Relaxed structures from a DFT study of BP (F-43m)

They can include metastable forms, forms that only their symmetry keeps from distorting, and reference structures, such as a clean host or a free molecule. Many lattices were held, and may come from another functional.

The perfect crystal (BP), relaxed in PBEsol with the lattice free:
{"group": "F-43m", "cell": {"a": 4.521}, "sites": [["B", "4a", 0, 0, 0], ["P", "4d", 0.25, 0.25, 0.75]]}
